Relaxed structures: Ta6AlSiC4

In Ta6AlSiC4, one Si atom in 4 was replaced by Ge or As. All runs used one cell of 48 atoms, in which the atoms and the lattice relaxed.

Ge substituting for Si in Ta6AlSiC4 (P-6m2), 1 in 4, relaxed in PBE (GPAW):
{"group": "P-6m2", "cell": {"a": 6.246, "c": 18.777}, "sites": [["Al", "1b", 0, 0, 0.5], ["Al", "3k", 0.0004, 0.5002, 0.5], ["C", "2h", "1/3", "2/3", 0.1753], ["C", "2i", "2/3", "1/3", 0.315], ["C", "6n", 0.1666, 0.3332, 0.3149], ["C", "6n", 0.3341, 0.167, 0.1749], ["Ge", "1a", 0, 0, 0], ["Si", "3j", 0.0053, 0.5026, 0], ["Ta", "2g", 0, 0, 0.2458], ["Ta", "2h", "1/3", "2/3", 0.3811], ["Ta", "2i", "2/3", "1/3", 0.1065], ["Ta", "6n", 0.1676, 0.3352, 0.1087], ["Ta", "6n", 0.3334, 0.1667, 0.3812], ["Ta", "6n", 0.5003, 0.0005, 0.2455]]}

As substituting for Si in Ta6AlSiC4 (P-6m2), 1 in 4, relaxed in PBE (GPAW):
{"group": "P-6m2", "cell": {"a": 6.266, "c": 18.649}, "sites": [["Al", "1b", 0, 0, 0.5], ["Al", "3k", 0, 0.5, 0.5], ["As", "1a", 0, 0, 0], ["C", "2h", "1/3", "2/3", 0.1733], ["C", "2i", "2/3", "1/3", 0.3144], ["C", "6n", 0.1667, 0.3334, 0.314], ["C", "6n", 0.3356, 0.1678, 0.1736], ["Si", "3j", 0.0131, 0.5066, 0], ["Ta", "2g", 0, 0, 0.2451], ["Ta", "2h", "1/3", "2/3", 0.3805], ["Ta", "2i", "2/3", "1/3", 0.1032], ["Ta", "6n", 0.1651, 0.3302, 0.1071], ["Ta", "6n", 0.3337, 0.1668, 0.3806], ["Ta", "6n", 0.5005, 0.001, 0.2439]]}
